Crystal record: CoIrPt4Ni2Si8 (Cm)

CoIrPt4Ni2Si8 was built from IrPt2NiSi4 (Pm; itself made from PtSi by substitution) by replacing 50% of the Ir by Co in an ordered pattern.

PBE: plane-wave DFT (VASP), gave the structure
PET-OMat-S: machine-learned potential, relaxed for itself

Computing times, on virtual CPUs of a shared server
Method | k-points | One run
PBE (VASP) | 6×6×6 | 2.9 min on 8 CPUs
r2SCAN (VASP) | 6×6×6 | 5.6 min on 16 CPUs
PET-OMat-S | n/a | under 1 s on 1 CPU
One run is the wall time to compute the 16-atom cell from scratch, at fixed geometry with those k-points, plus any analysis of its bands, orbitals and charges, which differs between methods.

The density of states is a broadened average over interpolated bands, and can be 20% or more from the value at the Fermi level itself. The properties listed below are for a state with no moment on Co or Ni.

Monoclinic, Cm (No. 8), with a = 10.829 Å, b = 6.986 Å, c = 8.041 Å, β = 132.2°
Si 4b (0.1272, 0.256, 0.083), 2a (0.8679, 0, 0.920), 2a (0.3799, 0, 0.929), 4b (0.0525, 0.252, 0.423), 2a (0.9499, 0, 0.580), 2a (0.4574, 0, 0.586)
Ni 4b (0.1507, 0.248, 0.801)
Co 2a (0.6513, 0, 0.304)
Ir 2a (0.1517, 0, 0.305)
Pt 4b (0.3497, 0.253, 0.695), 2a (0.3451, 0, 0.187), 2a (0.8366, 0, 0.187)

At 0 K, PET-OMat-S finds no imaginary vibration at the zone centre.

Formation energy (eV/atom): PBE gives −0.622, PET-OMat-S gives −0.607
Volume per atom (Å³): PBE gives 14.07, PET-OMat-S gives 14.06
Bulk modulus (GPa): PET-OMat-S gives 181
Density of states within 0.4 eV of E_F (states/eV per atom): PBE gives 0.28

It has no band gap in PBE.